Magnetic moments of Hf2FeRh5B2 (P4/mbm)

The starting structure is that of Zr2Ru5FeB2 (P4/mbm), with Ru replaced by Rh, and Zr replaced by Hf.

Method
VASP relaxed the atoms and the lattice in PBE, with PBE PAW potentials (B, Fe_pv, Rh_pv, Hf_pv), a 520 eV cutoff, Gaussian smearing of 0.1 eV and 3×3×8 k-points along the computed cell's own vectors. The spins are collinear and spin–orbit coupling is left out, so no moment has an orbital part. An atom's moment is the part within a sphere round it, so the atoms' moments needn't add up to the cell's. In a test, such moments on V to Ni lay typically 0.2 to 0.4 μB from measured ordered moments. In a test, a search of spin orders like the one below ended with antiparallel spins for three in four known antiferromagnets, and with parallel ones for seven in eight ferromagnets.

Computing times, on virtual CPUs of a shared Intel Xeon server
Method | k-points | Work | Runs | Total CPU time
PBE (VASP) | 3×3×8 | 1 cell of 20 atoms, relaxed | 3 | 81 min
A total includes any relaxation, mostly from another method's geometry, and further runs for band edges, spin states, other properties or references, whose cells and meshes can differ.

The PBE formation energy is against the pure elements, each relaxed by the same method, and has no fitted corrections. In a test on known compounds, such values lay typically 0.05 eV per atom from measured enthalpies, and over 0.18 in one case of ten. It doesn't show whether the crystal is stable against other compounds.

Structure
The crystal is tetragonal (P4/mbm). Its 20-atom cell in JSON:
{"lattice_angstrom": [[9.1147, 0.0, 0.0], [0.0, 9.1147, 0.0], [0.0, 0.0, 3.2358]], "species": ["B", "B", "B", "B", "Fe", "Fe", "Rh", "Rh", "Rh", "Rh", "Rh", "Rh", "Rh", "Rh", "Rh", "Rh", "Hf", "Hf", "Hf", "Hf"], "fractional": [[0.1233, 0.6233, 0.0], [0.8767, 0.3767, 0.0], [0.6233, 0.8767, 0.0], [0.3767, 0.1233, 0.0], [0.0, 0.0, 0.0], [0.5, 0.5, 0.0], [0.2154, 0.0713, 0.5], [0.7846, 0.9287, 0.5], [0.0713, 0.7846, 0.5], [0.7154, 0.4287, 0.5], [0.9287, 0.2154, 0.5], [0.2846, 0.5713, 0.5], [0.5713, 0.7154, 0.5], [0.4287, 0.2846, 0.5], [0.5, 0.0, 0.5], [0.0, 0.5, 0.5], [0.6765, 0.1765, 0.0], [0.3235, 0.8235, 0.0], [0.1765, 0.3235, 0.0], [0.8235, 0.6765, 0.0]]}

Spin moments in μB, in the same order of atoms:
PBE: 0.00 0.00 0.00 0.00 3.06 3.06 0.17 0.17 0.17 0.17 0.17 0.17 0.17 0.17 0.09 0.09 −0.04 −0.04 −0.04 −0.04

Results
Net spin moment of the 20-atom cell: PBE gives 7.55 μB
Formation energy: PBE gives −0.691 eV/atom
Volume: PBE gives 13.44 Å³ per atom

In PBE the state given has parallel spins, and no gap or one of under 0.1 eV. Its spins started with sizes of 3 μB on Fe. The crystal was first relaxed from a start with parallel spins, and one other pattern of signs was then tried at that geometry. The first state is the one given. The other had antiparallel spins that cancel, and lay 21 meV per atom of Fe above it. An order that wasn't tried may lie lower. The relaxation kept the symmetry of the atoms and their starting spins. Any distortions of under 0.02 Å were then averaged out.